Relaxed structures: Sc6Al2O

In Sc6Al2O, every Al atom was replaced by Ga or In. Each began in the structure of Sc6Al2O, and the atoms and the lattice relaxed within its symmetry.

Sc6Al2O (Fm-3m), relaxed in rev-vdW-DF2 (VASP):
{"group": "Fm-3m", "cell": {"a": 8.789}, "sites": [["Al", "8c", 0.25, 0.25, 0.25], ["O", "4a", 0, 0, 0], ["Sc", "24e", 0, 0, 0.2484]]}

Sc6Al2O (Fm-3m), relaxed in rSCAN (GPAW):
{"group": "Fm-3m", "cell": {"a": 8.826}, "sites": [["Al", "8c", 0.25, 0.25, 0.25], ["O", "4a", 0, 0, 0], ["Sc", "24e", 0, 0, 0.2477]]}

Sc6Ga2O (Fm-3m), relaxed in rev-vdW-DF2 (VASP):
{"group": "Fm-3m", "cell": {"a": 8.704}, "sites": [["Ga", "8c", 0.25, 0.25, 0.25], ["O", "4a", 0, 0, 0], ["Sc", "24e", 0, 0, 0.2493]]}

Sc6Ga2O (Fm-3m), relaxed in rSCAN (GPAW):
{"group": "Fm-3m", "cell": {"a": 8.739}, "sites": [["Ga", "8c", 0.25, 0.25, 0.25], ["O", "4a", 0, 0, 0], ["Sc", "24e", 0, 0, 0.2486]]}

Sc6In2O (Fm-3m), relaxed in rev-vdW-DF2 (VASP):
{"group": "Fm-3m", "cell": {"a": 8.926}, "sites": [["In", "8c", 0.25, 0.25, 0.25], ["O", "4a", 0, 0, 0], ["Sc", "24e", 0, 0, 0.2475]]}

Sc6In2O (Fm-3m), relaxed in rSCAN (GPAW):
{"group": "Fm-3m", "cell": {"a": 8.967}, "sites": [["In", "8c", 0.25, 0.25, 0.25], ["O", "4a", 0, 0, 0], ["Sc", "24e", 0, 0, 0.2468]]}

Sc6Ga2O (Fm-3m), held on the lattice of Sc6Al2O, relaxed in r2SCAN (our DFT code):
{"group": "Fm-3m", "cell": {"a": 8.829}, "sites": [["Ga", "8c", 0.25, 0.25, 0.25], ["O", "4a", 0, 0, 0], ["Sc", "24e", 0, 0, 0.2481]]}

Sc6Ga2O (Fm-3m), held on the lattice of Sc6Al2O, relaxed in PBEsol (our DFT code):
{"group": "Fm-3m", "cell": {"a": 8.747}, "sites": [["Ga", "8c", 0.25, 0.25, 0.25], ["O", "4a", 0, 0, 0], ["Sc", "24e", 0, 0, 0.2479]]}

Sc6Ga2O (Fm-3m), held on the lattice of Sc6Al2O, relaxed in rev-vdW-DF2 (VASP):
{"group": "Fm-3m", "cell": {"a": 8.789}, "sites": [["Ga", "8c", 0.25, 0.25, 0.25], ["O", "4a", 0, 0, 0], ["Sc", "24e", 0, 0, 0.2487]]}
